PrCu3C2 (P6/mmm)

This crystal was derived from LaRu3C2 (P6/mmm; itself made from YRu3Si2 by substitution) by replacing La by Pr, then replacing Ru by Cu.

Method
The geometry is from PBE (VASP, 520 eV cutoff) under symmetry constraints. Single-point runs followed with LAK (VASP). Values from the machine-learned potential PET-OMat-S follow a separate relaxation.

Computing times, on virtual CPUs of a shared server
Method | k-points | One run
PBE (VASP) | 7×7×12 | 3.3 min on 2 CPUs
LAK (VASP) | 7×7×12 | 10 min on 4 CPUs
PET-OMat-S | n/a | under 1 s on 1 CPU
One run is the wall time to compute the 6-atom cell from scratch, at fixed geometry with those k-points, plus any analysis of its bands, orbitals and charges, which differs between methods.

A machine-learned potential finds that this structure, once disturbed, distorts and gains at least 263 meV per atom. The formation energy's elemental references include diamond-cubic C. PBE: Without U the 4f levels lie too near the Fermi level. LAK: Without U the 4f levels lie too near the Fermi level. Bulk PrCu3C2 was computed with parallel spins. At its relaxed geometry under PBE, one antiparallel start ends about 150 meV per magnetic atom higher, and no other order was tried.

Structure
The crystal is hexagonal (P6/mmm). Its primitive cell in fractional coordinates:
a, b, c = 5.305, 5.305, 2.968 Å; α, β, γ = 90°, 90°, 120°
C 0.6667 0.3333 0
C 0.3333 0.6667 0
Cu 0.5 0.5 0.5
Cu 0.5 0 0.5
Cu 0 0.5 0.5
Pr 0 0 0

Stability
At 0 K, PET-OMat-S finds it unstable, with imaginary vibration in a supercell of 48 atoms (down to 92i cm⁻¹). In PBE it is unstable against its elements.

Properties
Method | Formation energy (eV/atom) | Spin moment per atom (μB) | Volume per atom (Å³) | Bulk modulus (GPa)
PBE | 0.597 | 0.40 | 12.06 | n/a
PET-OMat-S | 0.632 | n/a | 12.18 | 144
LAK | n/a | 0.37 | n/a | n/a

It has no band gap in PBE, and the states at the Fermi level are mainly Pr f.